Orthorhombic Ti2CrIr2CuGa2 from first principles

Ti2CrIr2CuGa2 was derived from Ti2CrIr2CuGa2 (P-4m2) by rearranging the Cu and Ir atoms into a pattern of space group Fmm2.

How was it computed?
r2SCAN: meta-GGA DFT (VASP), gave the structure
PBEsol: plane-wave DFT (VASP), relaxed for itself
MACE-MPA-0: machine-learned potential, relaxed for itself

Computing times, on virtual CPUs of a shared Intel Xeon server
Method | k-points | One run
r2SCAN (VASP) | 6×6×6 | not given
r2SCAN (GPAW) | 6×6×6 | 31 min on 8 CPUs
PBEsol (VASP) | 6×6×6 | not given
MACE-MPA-0 | n/a | under 1 s on 1 CPU
PBEsol+DMFT (w2dynamics) | 6×6×6 | not given
One run is the wall time to compute the 16-atom cell from scratch, at fixed geometry with those k-points, plus any analysis of its bands, orbitals and charges, which differs between methods. DMFT's k-points and times are for primitive cells, which can have fewer atoms, and one run covers its bands and all the iterations of its loop.

r2SCAN tends to overstate a metal's moments. Bulk Ti2CrIr2CuGa2 (Fmm2 order) was computed with parallel spins. At its relaxed geometry under PBEsol, one antiparallel start ends about 30 meV per magnetic atom higher, and no other order was tried. That test may not hold for r2SCAN, which finds much larger moments.

Where are the atoms?
The crystal is orthorhombic, Fmm2 (No. 42), with a = 8.559 Å, b = 8.576 Å, c = 12.176 Å. Its sites are Ti 8c (0, 0.246, 0.1249), 8d (0.249, 0, 0.3748); Cr 8b (1/4, 1/4, 0.0002); Cu 4a (0, 0, 0.2555), 4a (0, 0, 0.9933); Ir 4a (0, 0, 0.7475), 4a (0, 0, 0.5011), 8b (1/4, 1/4, 0.2508); Ga 8c (0, 0.251, 0.3784), 8d (0.236, 0, 0.1222).

What is known of its stability?
At 0 K, MACE-MPA-0 finds no imaginary vibration in a supercell of 64 atoms. In r2SCAN another ordering, of space group P-4m2, lies 93 meV/atom lower.

What does the calculation predict?
Formation energy (eV/atom): r2SCAN gives −0.524, PBEsol gives −0.479, MACE-MPA-0 gives −0.479
Spin moment per atom (μB): r2SCAN gives 0.24, PBEsol gives 0.11
Volume per atom (Å³): r2SCAN gives 13.97, PBEsol gives 13.59, MACE-MPA-0 gives 14.05
Bulk modulus (GPa): MACE-MPA-0 gives 188

It has no band gap in r2SCAN, and the states at the Fermi level are mainly Cr d and Ti d. Dynamical mean-field theory (PBEsol+DMFT in w2dynamics; U = 4.5 eV and J = 0.7 eV on Cr d; U = 3.7 eV and J = 0.57 eV on Ti d) describes the paramagnet at 600 K. Such results depend on U and J. The paramagnet is a metal whose quasiparticles are damped, so its mass enhancement is rough. It has a mass enhancement of 2.0 and unscreened d moments of up to 1.5 μB.